Na2CaZnF6 (P4/mmm)

This crystal was modelled from K2CaZnF6 (P4/mmm; itself made from KZnF3 by substitution) by replacing K by Na.

Method
We optimised the atoms and lattice with plane-wave PBEsol in VASP, keeping the symmetry. We then ran the hybrid HSE06@PBE (GPAW) on the result. For comparison we relaxed it with the machine-learned potential PET-MAD-S 1.6.

Computing times, on virtual CPUs of a shared server
Method | k-points | One run
PBEsol (VASP) | 6×6×3 | not given
HSE06@PBE (GPAW) | 3×3×2 | 88 s on 2 CPUs
PET-MAD-S 1.6 | n/a | under 1 s on 1 CPU
One run is the wall time to compute the 10-atom cell from scratch, at fixed geometry with those k-points, plus any analysis of its bands, orbitals and charges, which differs between methods.

A machine-learned potential finds that this structure, once disturbed, distorts and gains at least 113 meV per atom. The HSE06@PBE k-mesh misses a band edge, which was reached by a step of 0.16 eV along the PBEsol bands.

Structure
data_Na2CaZnF6
_symmetry_space_group_name_H-M 'P4/mmm'
_symmetry_Int_Tables_number 123
_cell_length_a 4.24
_cell_length_b 4.24
_cell_length_c 8.281
_cell_angle_alpha 90
_cell_angle_beta 90
_cell_angle_gamma 90
loop_
_atom_site_label
_atom_site_fract_x
_atom_site_fract_y
_atom_site_fract_z
F1 0.5 0.5 0.269
F2 0 0.5 0
F3 0 0.5 0.5
Na1 0 0 0.2866
Ca1 0.5 0.5 0
Zn1 0.5 0.5 0.5

Ca has 6 F at 2.12 to 2.23 Å; Zn has 6 F at 1.91 to 2.12 Å.

Stability
At 0 K, PET-MAD-S 1.6 finds it unstable, with imaginary vibration at the zone centre (down to 128i cm⁻¹).

Properties
Property | Method and value
Band gap (eV) | PBEsol gives 3.88, HSE06@PBE gives 6.36
Formation energy (eV/atom) | PBEsol gives −2.837, PET-MAD-S 1.6 gives −3.093
Volume per atom (Å³) | PBEsol gives 14.89, PET-MAD-S 1.6 gives 14.84
Harmonic-mean electron mass (m_e) | PBEsol gives 0.578

In PBEsol the gap is indirect; the valence edge is mainly F p and Zn d; the conduction edge is mainly Zn s, Na s and F s.